Computed properties of In2Ga2S3Se3 (R3)

The starting structure is that of In2S3 (R-3c), with half of the In replaced by Ga and half of the S replaced by Se in one ordered arrangement.

Our DFT code relaxed the cell in r2SCAN, with our DFT code's soft PAW datasets, plane waves to 500 eV, Gaussian smearing of 0.02 eV. A copy was also relaxed with PBEsol (our DFT code) and the machine-learned potential PET-MAD-S 1.6+D3(BJ).

Computing times, on virtual CPUs of a shared AMD EPYC server
Method | k-points | One run
r2SCAN (our DFT code) | 5×5×5 | 74 s on 1 CPU
r2SCAN (VASP) | 5×5×5 | not given
PBEsol (our DFT code) | 5×5×5 | 42 s on 1 CPU
r2SCAN+D3(BJ) (our DFT code) | 5×5×5 | 37 s on 1 CPU
HSE06 (our DFT code) | 2×2×2 | 44 s on 1 CPU
PET-MAD-S 1.6+D3(BJ) | n/a | under 1 s on 1 CPU
One run is the wall time to compute the 10-atom cell from scratch, at fixed geometry with those k-points, plus any analysis of its bands, orbitals and charges, which differs between methods. Semilocal runs correct the energies, forces and stresses of HSE06 (our DFT code) for a coarse k-mesh, and a single run's time leaves them out.

The formation energy's elemental references include the S8 molecule.

The crystal is trigonal (R3). Its primitive cell in JSON:
{"lattice_angstrom": [[3.2788, 1.893, 5.8883], [-3.2788, 1.893, 5.8883], [0.0, -3.786, 5.8883]], "species": ["S", "S", "S", "Ga", "Ga", "Se", "Se", "Se", "In", "In"], "fractional": [[0.2736, 0.538, 0.9369], [0.538, 0.9369, 0.2736], [0.9369, 0.2736, 0.538], [0.6393, 0.6393, 0.6393], [0.1481, 0.1481, 0.1481], [0.7725, 0.4393, 0.0373], [0.0373, 0.7725, 0.4393], [0.4393, 0.0373, 0.7725], [0.8615, 0.8615, 0.8615], [0.3536, 0.3536, 0.3536]]}

Formation energy (eV/atom): r2SCAN gives −0.607, PBEsol gives −0.487, PET-MAD-S 1.6+D3(BJ) gives −0.651
Bulk modulus (GPa): PBEsol gives 73, PET-MAD-S 1.6+D3(BJ) gives 74
Shear modulus (GPa): PBEsol gives 18, PET-MAD-S 1.6+D3(BJ) gives 14

VdW-DF2 in the program VASP has no result, as it relaxes the crystal to another structure.

At 0 K, PBEsol finds no imaginary vibration at the zone centre, though N12 in the program VASP finds almost no stiffness against one strain.